Relaxed structures: TaNb4CN4

One point defect at a time was put into TaNb4CN4: N vacancy (site 2 of 4); N vacancy (site 4 of 4); B interstitial. The perfect cell has 40 atoms. Its lattice was held, and the atoms relaxed.

A neutral N vacancy (site 2 of 4) in TaNb4CN4 (P3m1), 40-atom cell, relaxed in PBE (Quantum ESPRESSO):
{"group": "P3m1", "cell": {"a": 5.955, "c": 14.401}, "sites": [["C", "1a", 0, 0, 0.7996], ["C", "3d", 0.5, 0.0001, 0.7999], ["N", "1a", 0, 0, 0.0036], ["N", "1a", 0, 0, 0.3986], ["N", "1a", 0, 0, 0.5975], ["N", "3d", 0.0003, 0.5002, 0.5972], ["N", "3d", 0.0007, 0.5004, 0.3998], ["N", "3d", 0.0012, 0.5006, 0.0032], ["N", "3d", 0.0015, 0.5008, 0.2001], ["Nb", "1c", "2/3", "1/3", 0.3001], ["Nb", "1c", "2/3", "1/3", 0.501], ["Nb", "1c", "2/3", "1/3", 0.701], ["Nb", "1c", "2/3", "1/3", 0.8978], ["Nb", "3d", 0.1664, 0.3327, 0.8985], ["Nb", "3d", 0.1664, 0.3328, 0.5004], ["Nb", "3d", 0.1666, 0.3333, 0.7009], ["Nb", "3d", 0.168, 0.336, 0.3014], ["Ta", "1c", "2/3", "1/3", 0.1006], ["Ta", "3d", 0.1678, 0.3356, 0.0987]]}

A neutral N vacancy (site 4 of 4) in TaNb4CN4 (P3m1), 40-atom cell, relaxed in PBE (Quantum ESPRESSO):
{"group": "P3m1", "cell": {"a": 5.955, "c": 14.401}, "sites": [["C", "1a", 0, 0, 0.799], ["C", "3d", 0.0019, 0.501, 0.8], ["N", "1a", 0, 0, 0.0031], ["N", "1a", 0, 0, 0.1996], ["N", "1a", 0, 0, 0.4006], ["N", "3d", 0.0002, 0.5001, 0.2], ["N", "3d", 0.0007, 0.5003, 0.3996], ["N", "3d", 0.0016, 0.5008, 0.5971], ["N", "3d", 0.5002, 0.0003, 0.0032], ["Nb", "1c", "2/3", "1/3", 0.2996], ["Nb", "1c", "2/3", "1/3", 0.5002], ["Nb", "1c", "2/3", "1/3", 0.7001], ["Nb", "1c", "2/3", "1/3", 0.8999], ["Nb", "3d", 0.1662, 0.3324, 0.8989], ["Nb", "3d", 0.1664, 0.3328, 0.3001], ["Nb", "3d", 0.1682, 0.3364, 0.7023], ["Nb", "3d", 0.1683, 0.3365, 0.4991], ["Ta", "1c", "2/3", "1/3", 0.1], ["Ta", "3d", 0.1666, 0.3333, 0.0999]]}

A neutral B interstitial in TaNb4CN4 (P3m1), 40-atom cell, relaxed in PBE (Quantum ESPRESSO):
{"group": "P3m1", "cell": {"a": 5.955, "c": 14.401}, "sites": [["B", "1b", "1/3", "2/3", 0.7999], ["C", "1a", 0, 0, 0.7998], ["C", "3d", 0.0094, 0.5047, 0.7999], ["N", "1a", 0, 0, 0.0052], ["N", "1a", 0, 0, 0.2005], ["N", "1a", 0, 0, 0.399], ["N", "1a", 0, 0, 0.5953], ["N", "3d", 0.0001, 0.5, 0.3991], ["N", "3d", 0.5, 0, 0.2005], ["N", "3d", 0.5003, 0.0006, 0.5962], ["N", "3d", 0.5003, 0.0007, 0.0043], ["Nb", "1c", "2/3", "1/3", 0.3003], ["Nb", "1c", "2/3", "1/3", 0.4989], ["Nb", "1c", "2/3", "1/3", 0.6983], ["Nb", "1c", "2/3", "1/3", 0.9014], ["Nb", "3d", 0.1625, 0.325, 0.9028], ["Nb", "3d", 0.1626, 0.3252, 0.6968], ["Nb", "3d", 0.1667, 0.3333, 0.3003], ["Nb", "3d", 0.1669, 0.3338, 0.4983], ["Ta", "1c", "2/3", "1/3", 0.1013], ["Ta", "3d", 0.1669, 0.3338, 0.1019]]}
